Relaxed structures: Li3BrICl

Biaxial strain was applied to Li3BrICl in the (100) plane. Positive strain is tensile. Indices refer to the conventional cell of the ordered crystal (Cc). The atoms and the rest of the lattice relaxed, so that the only stress is the imposed one.

Li3BrICl (Cc), -1.5% biaxial strain in the (100) plane, relaxed in r2SCAN:
{"group": "Cc", "cell": {"a": 7.321, "b": 12.325, "c": 7.117, "beta": 109.13}, "sites": [["Br", "4a", 0.3919, 0.2578, 0.8607], ["Cl", "4a", 0.3919, 0.4205, 0.3621], ["I", "4a", 0.3937, 0.0876, 0.3643], ["Li", "4a", 0.233, 0.0966, 0.9613], ["Li", "4a", 0.2563, 0.272, 0.4849], ["Li", "4a", 0.2931, 0.4253, 0.0069]]}

Li3BrICl (Cc), -1.5% biaxial strain in the (100) plane, relaxed in PBEsol:
{"group": "Cc", "cell": {"a": 7.26, "b": 12.232, "c": 7.043, "beta": 108.87}, "sites": [["Br", "4a", 0.3922, 0.2578, 0.8605], ["Cl", "4a", 0.3919, 0.4205, 0.3621], ["I", "4a", 0.3944, 0.0874, 0.3647], ["Li", "4a", 0.2327, 0.0967, 0.9613], ["Li", "4a", 0.2557, 0.2721, 0.4844], ["Li", "4a", 0.293, 0.4254, 0.0071]]}

Li3BrICl (Cc), -0.75% biaxial strain in the (100) plane, relaxed in r2SCAN:
{"group": "Cc", "cell": {"a": 7.291, "b": 12.419, "c": 7.171, "beta": 109.36}, "sites": [["Br", "4a", 0.3906, 0.2576, 0.8603], ["Cl", "4a", 0.3909, 0.4204, 0.3614], ["I", "4a", 0.3923, 0.0874, 0.364], ["Li", "4a", 0.2342, 0.0966, 0.9622], ["Li", "4a", 0.2575, 0.2719, 0.4852], ["Li", "4a", 0.2944, 0.4254, 0.0069]]}

Li3BrICl (Cc), -0.75% biaxial strain in the (100) plane, relaxed in PBEsol:
{"group": "Cc", "cell": {"a": 7.226, "b": 12.325, "c": 7.097, "beta": 109.11}, "sites": [["Br", "4a", 0.1092, 0.2577, 0.1399], ["Cl", "4a", 0.1092, 0.4204, 0.6386], ["I", "4a", 0.1072, 0.0872, 0.6355], ["Li", "4a", 0.2055, 0.4255, 0.9929], ["Li", "4a", 0.243, 0.272, 0.5152], ["Li", "4a", 0.2661, 0.0967, 0.0378]]}

Li3BrICl (Cc), +0.75% biaxial strain in the (100) plane, relaxed in r2SCAN:
{"group": "Cc", "cell": {"a": 7.231, "b": 12.606, "c": 7.28, "beta": 109.81}, "sites": [["Br", "4a", 0.1119, 0.2572, 0.1405], ["Cl", "4a", 0.1111, 0.4201, 0.6396], ["I", "4a", 0.1106, 0.087, 0.6366], ["Li", "4a", 0.203, 0.4254, 0.9931], ["Li", "4a", 0.24, 0.2716, 0.514], ["Li", "4a", 0.2635, 0.0965, 0.0361]]}

Li3BrICl (Cc), +0.75% biaxial strain in the (100) plane, relaxed in PBEsol:
{"group": "Cc", "cell": {"a": 7.159, "b": 12.512, "c": 7.204, "beta": 109.62}, "sites": [["Br", "4a", 0.388, 0.2574, 0.8593], ["Cl", "4a", 0.3886, 0.4201, 0.3601], ["I", "4a", 0.3897, 0.0868, 0.364], ["Li", "4a", 0.2364, 0.0967, 0.964], ["Li", "4a", 0.2597, 0.2718, 0.4855], ["Li", "4a", 0.2975, 0.4257, 0.0072]]}

Li3BrICl (Cc), +1.5% biaxial strain in the (100) plane, relaxed in r2SCAN:
{"group": "Cc", "cell": {"a": 7.202, "b": 12.7, "c": 7.334, "beta": 110.04}, "sites": [["Br", "4a", 0.1131, 0.257, 0.1408], ["Cl", "4a", 0.112, 0.4199, 0.6401], ["I", "4a", 0.112, 0.0869, 0.6369], ["Li", "4a", 0.2018, 0.4255, 0.9931], ["Li", "4a", 0.2389, 0.2715, 0.5137], ["Li", "4a", 0.2624, 0.0965, 0.0353]]}

Li3BrICl (Cc), +1.5% biaxial strain in the (100) plane, relaxed in PBEsol:
{"group": "Cc", "cell": {"a": 7.125, "b": 12.605, "c": 7.258, "beta": 109.87}, "sites": [["Br", "4a", 0.1133, 0.2573, 0.1411], ["Cl", "4a", 0.1125, 0.42, 0.6405], ["I", "4a", 0.1119, 0.0867, 0.6363], ["Li", "4a", 0.2011, 0.4257, 0.9928], ["Li", "4a", 0.2389, 0.2717, 0.5141], ["Li", "4a", 0.2623, 0.0967, 0.0352]]}

Li3BrICl (Cc), +1.5% biaxial strain in the (100) plane, other dimensions held, relaxed in r2SCAN:
{"group": "Cc", "cell": {"a": 7.273, "b": 12.7, "c": 7.334, "beta": 109.84}, "sites": [["Br", "4a", 0.112, 0.2571, 0.1404], ["Cl", "4a", 0.111, 0.42, 0.6395], ["I", "4a", 0.1109, 0.0869, 0.6368], ["Li", "4a", 0.203, 0.4254, 0.9934], ["Li", "4a", 0.2397, 0.2714, 0.514], ["Li", "4a", 0.2634, 0.0965, 0.0358]]}

Li3BrICl (Cc), +1.5% biaxial strain in the (100) plane, other dimensions held, relaxed in PBEsol:
{"group": "Cc", "cell": {"a": 7.204, "b": 12.605, "c": 7.258, "beta": 109.63}, "sites": [["Br", "4a", 0.3879, 0.2573, 0.8593], ["Cl", "4a", 0.3887, 0.42, 0.3602], ["I", "4a", 0.3894, 0.0868, 0.3638], ["Li", "4a", 0.2365, 0.0966, 0.9642], ["Li", "4a", 0.26, 0.2715, 0.4856], ["Li", "4a", 0.2973, 0.4256, 0.007]]}
